Relaxed structures: GdNbO4

Films of GdNbO4 were cut with (001) or (010) faces. Each has the bulk's composition, and bare surfaces. Indices refer to the conventional cell of the ordered crystal (P2/c). The in-plane lattice was held at the bulk's, and all atoms relaxed.

GdNbO4 (P2/c), spin-polarized, relaxed in r2SCAN:
{"group": "P2/c", "cell": {"a": 5.154, "b": 5.495, "c": 5.363, "beta": 95.86}, "sites": [["Gd", "2e", 0, 0.2404, 0.75], ["Nb", "2f", 0.5, 0.3001, 0.25], ["O", "4g", 0.2555, 0.0836, 0.0995], ["O", "4g", 0.2669, 0.4397, 0.4812]]}

The (001) surface of GdNbO4 (P2/c), 10.6 Å film, spin-polarized, relaxed in PBEsol:
24
Lattice="5.1361 0 0 0 5.4563 0 0 0 23.4158" pbc="T T F"
O 2.985 2.567 6.73
O 1.035 0.194 6.754
Nb 2.025 1.379 7.729
Gd 4.593 4.095 7.694
O 3.4 0.306 8.563
O 0.651 2.431 8.61
O 3.183 3.015 9.368
O 0.842 5.135 9.403
Gd 4.568 1.352 10.338
Nb 2.001 4.049 10.399
O 3.222 5.117 11.34
O 0.748 3.042 11.39
O 3.209 2.414 12.025
O 0.735 0.339 12.076
Nb 1.956 1.407 13.017
Gd 4.525 4.104 13.078
O 3.115 0.322 14.013
O 0.773 2.441 14.048
O 3.305 3.026 14.805
O 0.557 5.151 14.853
Gd 4.499 1.361 15.721
Nb 1.931 4.077 15.687
O 0.972 2.889 16.685
O 2.922 5.262 16.662

The (001) surface of GdNbO4 (P2/c), 10.6 Å film, spin-polarized, relaxed in r2SCAN:
24
Lattice="5.1555 0 0 0 5.4959 0 0 0 23.4158" pbc="T T F"
O 1.046 0.19 6.711
O 2.984 2.588 6.693
Nb 2.028 1.387 7.68
Gd 4.605 4.125 7.662
O 3.406 0.325 8.526
O 0.65 2.429 8.565
O 3.191 3.055 9.362
O 0.842 5.159 9.389
Gd 4.582 1.364 10.324
Nb 2.006 4.086 10.392
O 3.231 5.152 11.333
O 0.752 3.071 11.374
O 3.219 2.425 12.042
O 0.741 0.344 12.083
Nb 1.966 1.41 13.024
Gd 4.545 4.132 13.092
O 3.13 0.337 14.027
O 0.781 2.44 14.054
O 3.322 3.067 14.851
O 0.566 5.17 14.89
Nb 1.944 4.109 15.736
Gd 4.522 1.371 15.754
O 0.987 2.908 16.723
O 2.925 5.306 16.704

The (010) surface of GdNbO4 (P2/c), 10.9 Å film, spin-polarized, relaxed in PBEsol:
24
Lattice="5.3289 -0.0001 0 -0.5685 5.1046 0 0 0 23.2702" pbc="T T F"
O 5.031 1.67 6.57
O 2.393 3.435 6.57
Gd 1.332 0 7.546
Nb 3.712 2.552 7.478
O 2.922 1.149 8.467
O 4.503 3.955 8.467
O 0.304 1.355 9.324
O 1.792 3.749 9.324
Gd 3.997 0 10.227
Nb 1.048 2.552 10.532
O 2.39 1.353 11.302
O -0.294 3.752 11.302
O 5.055 1.353 11.968
O 2.37 3.752 11.968
Nb 3.712 2.552 12.738
Gd 1.332 0 13.043
O 2.968 1.355 13.946
O 4.457 3.749 13.946
O 0.258 1.149 14.803
O 1.838 3.955 14.803
Gd 3.997 0 15.725
Nb 1.048 2.552 15.792
O 2.367 1.67 16.701
O -0.271 3.435 16.701

The (010) surface of GdNbO4 (P2/c), 10.9 Å film, spin-polarized, relaxed in r2SCAN:
24
Lattice="5.3611 0.0215 0 -0.5513 5.126 0 0 0 23.2702" pbc="T T F"
O 5.066 1.698 6.54
O 2.425 3.46 6.54
Gd 1.34 0.005 7.511
Nb 3.745 2.579 7.45
O 2.945 1.169 8.429
O 4.545 3.989 8.429
O 0.298 1.376 9.315
O 1.831 3.761 9.315
Gd 4.021 0.016 10.217
Nb 1.065 2.568 10.51
O 2.396 1.369 11.289
O -0.267 3.767 11.289
O 5.077 1.38 11.981
O 2.414 3.778 11.981
Nb 3.745 2.579 12.76
Gd 1.34 0.005 13.053
O 2.979 1.386 13.955
O 4.511 3.772 13.955
O 0.265 1.159 14.841
O 1.865 3.978 14.841
Gd 4.021 0.016 15.759
Nb 1.065 2.568 15.82
O 2.385 1.687 16.73
O -0.256 3.45 16.73
